Tetragonal Sr3MgAg2 from first principles

Sr3MgAg2 was derived from Ca3MgAg2 (P4/mmm) by replacing Ca by Sr.

Structure relaxed by r2SCAN in our DFT code. Relaxed separately: the hybrid HSE06 (our DFT code).

Computing times, on virtual CPUs of a shared AMD EPYC server
Method | k-points | One run
r2SCAN (our DFT code) | 10×10×3 | 47 s on 1 CPU
r2SCAN+SOC (our DFT code) | 10×10×3 | 52 s on 2 CPUs
MS0 (VASP) | 10×10×3 | not given
HISS (our DFT code) | 8×8×3 | 45 s on 4 CPUs
HSE06 (our DFT code) | 8×8×3 | 49 s on 4 CPUs
One run is the wall time to compute the 6-atom cell from scratch, at fixed geometry with those k-points, plus any analysis of its bands, orbitals and charges, which differs between methods.

The plasma energy is the unscreened one, from the bands' slopes on the Fermi surface, which was sampled on a fine grid of its own, and not on the k-mesh. It is not the plasmon's energy, which is shifted by transitions between bands. Among metals that have been measured, Drude fits to optical data mostly come within 10% of such values for simple and noble metals. They are up to about 40% lower for transition metals and their compounds, and lower still for strongly correlated ones. The mean over directions is a root mean square. The product ρλ of resistivity and mean free path follows from the Fermi surface alone, which was sampled on a fine grid of its own, and not on the k-mesh. It assumes one mean free path λ for all electrons, and gives neither ρ nor λ by itself. The smaller it is, the less resistivity a thin film's or wire's surfaces add. As a guide to real films it is rough: among metals that have been measured, fits to resistivity against thickness match it for some, and are larger for most, at times tenfold. The mean over directions is a harmonic one. HSE06 tends to make a metal's bands too wide and its moments too large, so a GGA is often nearer to measurement.

Method | Formation energy (eV/atom) | Volume per atom (Å³) | Drude plasma energy (mean over directions), in eV | Resistivity times mean free path, ρλ (mean over directions), in 10⁻¹⁶ Ω m²
r2SCAN | −0.162 | 31.97 | 4.83 | 13.4
HSE06 | −0.153 | 33.22 | n/a | n/a

It has no band gap in r2SCAN. It has none in HISS or HSE06 either.

At 0 K, PBEsol in our DFT code finds an imaginary vibration in a supercell of 192 atoms, which may only come from too few k-points, though HSE06 finds no imaginary vibration at the zone centre.

The crystal is tetragonal (P4/mmm). Its primitive cell in POSCAR format:
Sr3MgAg2
1.0
3.907 0 0
0 3.907 0
0 0 12.5664
Mg Sr Ag
1 3 2
Direct
0.5 0.5 0.5
0 0 0
0 0 0.3103
0 0 0.6897
0.5 0.5 0.1576
0.5 0.5 0.8424